Relaxed structures: CuV2O6

In CuV2O6, every V atom was replaced by P, As or Bi. Each began in the structure of CuV2O6, and the atoms and the lattice relaxed within its symmetry.

CuAs2O6 (P-1), held on the lattice of CuV2O6, spin-polarized, relaxed in PBEsol (VASP):
{"group": "P-1", "cell": {"a": 3.589, "b": 4.956, "c": 6.727, "alpha": 79.47, "beta": 86.2, "gamma": 74.51}, "sites": [["As", "2i", 0.2096, 0.5348, 0.6869], ["Cu", "1a", 0, 0, 0], ["O", "2i", 0.0839, 0.8673, 0.736], ["O", "2i", 0.2613, 0.5061, 0.4006], ["O", "2i", 0.3064, 0.2632, 0.8862]]}
